Relaxed structures: Ge3Se4

Biaxial strain was applied to Ge3Se4 in the (010) plane. Positive strain is tensile. The atoms and the rest of the lattice relaxed, so that the only stress is the imposed one.

Ge3Se4 (C2/m), relaxed in r2SCAN (VASP):
{"group": "C2/m", "cell": {"a": 14.491, "b": 3.755, "c": 6.595, "beta": 116.32}, "sites": [["Ge", "2a", 0, 0, 0], ["Ge", "4i", 0.2392, 0.5, 0.719], ["Se", "4i", 0.1258, 0.5, 0.9661], ["Se", "4i", 0.1259, 0, 0.4556]]}

Ge3Se4 (C2/m), -1.6% biaxial strain in the (010) plane, relaxed in r2SCAN (VASP):
{"group": "C2/m", "cell": {"a": 14.255, "b": 3.802, "c": 6.49, "beta": 116.3}, "sites": [["Ge", "2a", 0, 0, 0], ["Ge", "4i", 0.2374, 0.5, 0.7185], ["Se", "4i", 0.1239, 0, 0.458], ["Se", "4i", 0.1256, 0.5, 0.9672]]}

Ge3Se4 (C2/m), -1.6% biaxial strain in the (010) plane, relaxed in PBEsol (GPAW):
{"group": "C2/m", "cell": {"a": 14.169, "b": 3.757, "c": 6.41, "beta": 116.3}, "sites": [["Ge", "2a", 0, 0, 0], ["Ge", "4i", 0.2412, 0.5, 0.7219], ["Se", "4i", 0.1227, 0, 0.4597], ["Se", "4i", 0.1261, 0.5, 0.9647]]}

Ge3Se4 (C2/m), -0.8% biaxial strain in the (010) plane, relaxed in r2SCAN (VASP):
{"group": "C2/m", "cell": {"a": 14.371, "b": 3.777, "c": 6.543, "beta": 116.3}, "sites": [["Ge", "2a", 0, 0, 0], ["Ge", "4i", 0.2382, 0.5, 0.7187], ["Se", "4i", 0.1248, 0, 0.4566], ["Se", "4i", 0.1257, 0.5, 0.9666]]}

Ge3Se4 (C2/m), -0.8% biaxial strain in the (010) plane, relaxed in PBEsol (GPAW):
{"group": "C2/m", "cell": {"a": 14.284, "b": 3.73, "c": 6.462, "beta": 116.3}, "sites": [["Ge", "2a", 0, 0, 0], ["Ge", "4i", 0.2418, 0.5, 0.7222], ["Se", "4i", 0.1236, 0, 0.4579], ["Se", "4i", 0.1265, 0.5, 0.964]]}

Ge3Se4 (C2/m), +0.8% biaxial strain in the (010) plane, relaxed in r2SCAN (VASP):
{"group": "C2/m", "cell": {"a": 14.603, "b": 3.736, "c": 6.648, "beta": 116.3}, "sites": [["Ge", "2a", 0, 0, 0], ["Ge", "4i", 0.24, 0.5, 0.7189], ["Se", "4i", 0.126, 0.5, 0.9663], ["Se", "4i", 0.1269, 0, 0.4547]]}

Ge3Se4 (C2/m), +0.8% biaxial strain in the (010) plane, relaxed in PBEsol (GPAW):
{"group": "C2/m", "cell": {"a": 14.515, "b": 3.683, "c": 6.567, "beta": 116.3}, "sites": [["Ge", "2a", 0, 0, 0], ["Ge", "4i", 0.2429, 0.5, 0.7226], ["Se", "4i", 0.1255, 0, 0.4553], ["Se", "4i", 0.1273, 0.5, 0.9638]]}

Ge3Se4 (C2/m), +1.6% biaxial strain in the (010) plane, relaxed in r2SCAN (VASP):
{"group": "C2/m", "cell": {"a": 14.718, "b": 3.719, "c": 6.701, "beta": 116.3}, "sites": [["Ge", "2a", 0, 0, 0], ["Ge", "4i", 0.2411, 0.5, 0.7191], ["Se", "4i", 0.126, 0.5, 0.9667], ["Se", "4i", 0.128, 0, 0.4543]]}

Ge3Se4 (C2/m), +1.6% biaxial strain in the (010) plane, relaxed in PBEsol (GPAW):
{"group": "C2/m", "cell": {"a": 14.63, "b": 3.664, "c": 6.619, "beta": 116.3}, "sites": [["Ge", "2a", 0, 0, 0], ["Ge", "4i", 0.2436, 0.5, 0.7227], ["Se", "4i", 0.1265, 0, 0.4544], ["Se", "4i", 0.1278, 0.5, 0.9644]]}

Ge3Se4 (C2/m), +1.6% biaxial strain in the (010) plane, other dimensions held, relaxed in r2SCAN (VASP):
{"group": "C2/m", "cell": {"a": 14.718, "b": 3.754, "c": 6.701, "beta": 116.3}, "sites": [["Ge", "2a", 0, 0, 0], ["Ge", "4i", 0.2407, 0.5, 0.7187], ["Se", "4i", 0.126, 0.5, 0.9682], ["Se", "4i", 0.1283, 0, 0.455]]}

Ge3Se4 (C2/m), +1.6% biaxial strain in the (010) plane, other dimensions held, relaxed in PBEsol (GPAW):
{"group": "C2/m", "cell": {"a": 14.63, "b": 3.705, "c": 6.619, "beta": 116.3}, "sites": [["Ge", "2a", 0, 0, 0], ["Ge", "4i", 0.243, 0.5, 0.7222], ["Se", "4i", 0.1269, 0, 0.455], ["Se", "4i", 0.1279, 0.5, 0.9666]]}
